Trigonal SnZn4SeTe4 from first principles

This crystal was modelled from SnGe4SeTe4 (R3m) by replacing Ge by Zn.

The geometry is from rev-vdW-DF2 (VASP, 500 eV cutoff) under symmetry constraints.

Computing times, on virtual CPUs of a shared server
Method | k-points | One run
rev-vdW-DF2 (VASP) | 9×9×9 | 3.8 min on 8 CPUs
One run is the wall time to compute the 10-atom cell from scratch, at fixed geometry with those k-points, plus any analysis of its bands, orbitals and charges, which differs between methods.

The density of states is a broadened average over interpolated bands, and can be 20% or more from the value at the Fermi level itself. The orbitals' densities at the program's own Fermi level add up to more than the rev-vdW-DF2 density of states. Two such values in three are over 10% too low, and some by half.

Property | rev-vdW-DF2
Formation energy (eV/atom) | −0.250
Volume per atom (Å³) | 24.22
Density of states at E_F (states/eV per atom) | 0.22

It has no band gap in rev-vdW-DF2.

The crystal is trigonal (R3m). Its primitive cell in POSCAR format:
SnZn4SeTe4
1.0
2.0436 3.5397 0
-2.0436 3.5397 0
0 -2.3598 16.7376
Zn Se Sn Te
4 1 1 4
Direct
0.8019 0.8019 0.4057
0.2002 0.2002 0.6006
0.5982 0.5982 0.7945
0.9967 0.9967 0.9902
0.106 0.106 0.318
0.4036 0.4036 0.2107
0.5 0.5 0.5
0.8997 0.8997 0.6992
0.2996 0.2996 0.8987
0.6976 0.6976 0.0929